TiNbCN (C2/m)

The starting structure is that of TiN (Fm-3m), with 1/2 of the N replaced by C and 1/2 of the Ti replaced by Nb in one ordered arrangement.

Method
Structure relaxed by r2SCAN in our DFT code. Relaxed separately: PBEsol (our DFT code) and the machine-learned potential PET-MAD-S 1.6.

Computing times, on virtual CPUs of a shared Intel Xeon (Granite Rapids) server
Method | k-points | One run
r2SCAN (our DFT code) | 12×12×7 | 93 s on 4 CPUs
r2SCAN (VASP) | 12×12×7 | not given
PBEsol (our DFT code) | 12×12×7 | 1.7 min on 4 CPUs
r2SCAN+rVV10 (our DFT code) | 12×12×7 | 3.8 min on 1 CPU
PET-MAD-S 1.6 | n/a | under 1 s on 1 CPU
One run is the wall time to compute the 8-atom cell from scratch, at fixed geometry with those k-points, plus any analysis of its bands, orbitals and charges, which differs between methods.

The formation energy's elemental references include diamond-cubic C. The density of states is a broadened average over interpolated bands, and can be 20% or more from the value at the Fermi level itself.

Properties
Property | r2SCAN | PBEsol | PET-MAD-S 1.6
Formation energy (eV/atom) | −1.252 | −1.206 | −1.272
Volume per atom (Å³) | 10.44 | 10.22 | 10.52
Bulk modulus (GPa) | n/a | 301 | 266
Density of states at E_F (states/eV per atom) | 0.35 | 0.35 | n/a
Shear modulus (GPa) | n/a | 195 | 152
Debye temperature from elasticity (K) | n/a | 816 | 727
Highest phonon at Γ (cm⁻¹) | n/a | 669 | 660

It has no band gap in r2SCAN, and the states at the Fermi level are mainly Nb d and Ti d.

Stability
At 0 K, PBEsol finds no imaginary vibration at the zone centre.

Structure
The crystal is monoclinic (C2/m). Its primitive cell in extended XYZ format, in Å:
8
Lattice="5.1474 -1.5422 0.0016 5.1474 1.5422 0.0016 -0.9343 0 5.2619" pbc="T T T"
C 7.455 0 1.36
C 1.906 0 3.905
N 0 0 0
N 4.68 0 2.633
Ti 8.381 0 3.271
Ti 0.98 0 1.994
Nb 3.691 0 0.657
Nb 5.67 0 4.608